Relaxed structures: Rb2HgF6

In Rb2HgF6, every Hg atom was replaced by Zn or Cd. Each began in the structure of Rb2HgF6, and the atoms and the lattice relaxed within its symmetry.

Rb2HgF6 (Fm-3m), relaxed in r2SCAN (our DFT code) (doubtful):
{"group": "Fm-3m", "cell": {"a": 8.632}, "sites": [["F", "24e", 0, 0, 0.2404], ["Hg", "4a", 0, 0, 0], ["Rb", "8c", 0.25, 0.25, 0.25]]}

Rb2HgF6 (Fm-3m), relaxed in AM05 (VASP):
{"group": "Fm-3m", "cell": {"a": 8.86}, "sites": [["F", "24e", 0, 0, 0.2361], ["Hg", "4a", 0, 0, 0], ["Rb", "8c", 0.25, 0.25, 0.25]]}

Rb2HgF6 (Fm-3m), relaxed in r2SCAN+SOC (our DFT code):
{"group": "Fm-3m", "cell": {"a": 8.627}, "sites": [["F", "24e", 0, 0, 0.2401], ["Hg", "4a", 0, 0, 0], ["Rb", "8c", 0.25, 0.25, 0.25]]}

Rb2HgF6 (Fm-3m), relaxed in MS-PBEl (VASP):
{"group": "Fm-3m", "cell": {"a": 9.063}, "sites": [["F", "24e", 0, 0, 0.2329], ["Hg", "4a", 0, 0, 0], ["Rb", "8c", 0.25, 0.25, 0.25]]}

Rb2HgF6 (Fm-3m), relaxed in HISS (our DFT code):
{"group": "Fm-3m", "cell": {"a": 8.784}, "sites": [["F", "24e", 0, 0, 0.2331], ["Hg", "4a", 0, 0, 0], ["Rb", "8c", 0.25, 0.25, 0.25]]}

Rb2HgF6 (Fm-3m), relaxed in HSE06 (our DFT code):
{"group": "Fm-3m", "cell": {"a": 8.833}, "sites": [["F", "24e", 0, 0, 0.2337], ["Hg", "4a", 0, 0, 0], ["Rb", "8c", 0.25, 0.25, 0.25]]}

Rb2HgF6 (Fm-3m), relaxed in vdW-DF-cx (SIESTA):
{"group": "Fm-3m", "cell": {"a": 8.715}, "sites": [["F", "24e", 0, 0, 0.2429], ["Hg", "4a", 0, 0, 0], ["Rb", "8c", 0.25, 0.25, 0.25]]}

Rb2ZnF6 (Fm-3m), relaxed in PBEsol (our DFT code):
{"group": "Fm-3m", "cell": {"a": 8.435}, "sites": [["F", "24e", 0, 0, 0.2233], ["Rb", "8c", 0.25, 0.25, 0.25], ["Zn", "4a", 0, 0, 0]]}

Rb2ZnF6 (Fm-3m), relaxed in AM05 (VASP):
{"group": "Fm-3m", "cell": {"a": 8.579}, "sites": [["F", "24e", 0, 0, 0.2208], ["Rb", "8c", 0.25, 0.25, 0.25], ["Zn", "4a", 0, 0, 0]]}

Rb2ZnF6 (Fm-3m), relaxed in r2SCAN+SOC (our DFT code):
{"group": "Fm-3m", "cell": {"a": 8.42}, "sites": [["F", "24e", 0, 0, 0.2231], ["Rb", "8c", 0.25, 0.25, 0.25], ["Zn", "4a", 0, 0, 0]]}

Rb2ZnF6 (Fm-3m), relaxed in MS-PBEl (VASP):
{"group": "Fm-3m", "cell": {"a": 8.804}, "sites": [["F", "24e", 0, 0, 0.2171], ["Rb", "8c", 0.25, 0.25, 0.25], ["Zn", "4a", 0, 0, 0]]}

Rb2ZnF6 (Fm-3m), relaxed in HISS (our DFT code):
{"group": "Fm-3m", "cell": {"a": 8.534}, "sites": [["F", "24e", 0, 0, 0.2193], ["Rb", "8c", 0.25, 0.25, 0.25], ["Zn", "4a", 0, 0, 0]]}

Rb2ZnF6 (Fm-3m), relaxed in HSE06 (our DFT code):
{"group": "Fm-3m", "cell": {"a": 8.593}, "sites": [["F", "24e", 0, 0, 0.2195], ["Rb", "8c", 0.25, 0.25, 0.25], ["Zn", "4a", 0, 0, 0]]}

Rb2ZnF6 (Fm-3m), relaxed in vdW-DF-cx (SIESTA):
{"group": "Fm-3m", "cell": {"a": 8.485}, "sites": [["F", "24e", 0, 0, 0.2274], ["Rb", "8c", 0.25, 0.25, 0.25], ["Zn", "4a", 0, 0, 0]]}

Rb2CdF6 (Fm-3m), relaxed in PBEsol (our DFT code):
{"group": "Fm-3m", "cell": {"a": 8.608}, "sites": [["Cd", "4a", 0, 0, 0], ["F", "24e", 0, 0, 0.2374], ["Rb", "8c", 0.25, 0.25, 0.25]]}

Rb2CdF6 (Fm-3m), relaxed in AM05 (VASP):
{"group": "Fm-3m", "cell": {"a": 8.801}, "sites": [["Cd", "4a", 0, 0, 0], ["F", "24e", 0, 0, 0.2344], ["Rb", "8c", 0.25, 0.25, 0.25]]}

Rb2CdF6 (Fm-3m), relaxed in r2SCAN+SOC (our DFT code):
{"group": "Fm-3m", "cell": {"a": 8.575}, "sites": [["Cd", "4a", 0, 0, 0], ["F", "24e", 0, 0, 0.2384], ["Rb", "8c", 0.25, 0.25, 0.25]]}

Rb2CdF6 (Fm-3m), relaxed in MS-PBEl (VASP):
{"group": "Fm-3m", "cell": {"a": 9.02}, "sites": [["Cd", "4a", 0, 0, 0], ["F", "24e", 0, 0, 0.2312], ["Rb", "8c", 0.25, 0.25, 0.25]]}

Rb2CdF6 (Fm-3m), relaxed in HSE06 (our DFT code):
{"group": "Fm-3m", "cell": {"a": 8.779}, "sites": [["Cd", "4a", 0, 0, 0], ["F", "24e", 0, 0, 0.2325], ["Rb", "8c", 0.25, 0.25, 0.25]]}

Rb2CdF6 (Fm-3m), relaxed in vdW-DF-cx (SIESTA):
{"group": "Fm-3m", "cell": {"a": 8.677}, "sites": [["Cd", "4a", 0, 0, 0], ["F", "24e", 0, 0, 0.2405], ["Rb", "8c", 0.25, 0.25, 0.25]]}

Rb2ZnF6 (Fm-3m), held on the lattice of Rb2HgF6, relaxed in r2SCAN (our DFT code):
{"group": "Fm-3m", "cell": {"a": 8.631}, "sites": [["F", "24e", 0, 0, 0.2178], ["Rb", "8c", 0.25, 0.25, 0.25], ["Zn", "4a", 0, 0, 0]]}

Rb2ZnF6 (Fm-3m), held on the lattice of Rb2HgF6, relaxed in PBEsol (our DFT code):
{"group": "Fm-3m", "cell": {"a": 8.666}, "sites": [["F", "24e", 0, 0, 0.2176], ["Rb", "8c", 0.25, 0.25, 0.25], ["Zn", "4a", 0, 0, 0]]}

Rb2ZnF6 (Fm-3m), held on the lattice of Rb2HgF6, relaxed in AM05 (VASP):
{"group": "Fm-3m", "cell": {"a": 8.861}, "sites": [["F", "24e", 0, 0, 0.2142], ["Rb", "8c", 0.25, 0.25, 0.25], ["Zn", "4a", 0, 0, 0]]}

Rb2ZnF6 (Fm-3m), held on the lattice of Rb2HgF6, relaxed in r2SCAN+SOC (our DFT code):
{"group": "Fm-3m", "cell": {"a": 8.627}, "sites": [["F", "24e", 0, 0, 0.218], ["Rb", "8c", 0.25, 0.25, 0.25], ["Zn", "4a", 0, 0, 0]]}

Rb2ZnF6 (Fm-3m), held on the lattice of Rb2HgF6, relaxed in MS-PBEl (VASP):
{"group": "Fm-3m", "cell": {"a": 9.064}, "sites": [["F", "24e", 0, 0, 0.2115], ["Rb", "8c", 0.25, 0.25, 0.25], ["Zn", "4a", 0, 0, 0]]}

Rb2ZnF6 (Fm-3m), held on the lattice of Rb2HgF6, relaxed in HSE06 (our DFT code):
{"group": "Fm-3m", "cell": {"a": 8.835}, "sites": [["F", "24e", 0, 0, 0.2139], ["Rb", "8c", 0.25, 0.25, 0.25], ["Zn", "4a", 0, 0, 0]]}

Rb2ZnF6 (Fm-3m), held on the lattice of Rb2HgF6, relaxed in vdW-DF-cx (SIESTA):
{"group": "Fm-3m", "cell": {"a": 8.72}, "sites": [["F", "24e", 0, 0, 0.2219], ["Rb", "8c", 0.25, 0.25, 0.25], ["Zn", "4a", 0, 0, 0]]}
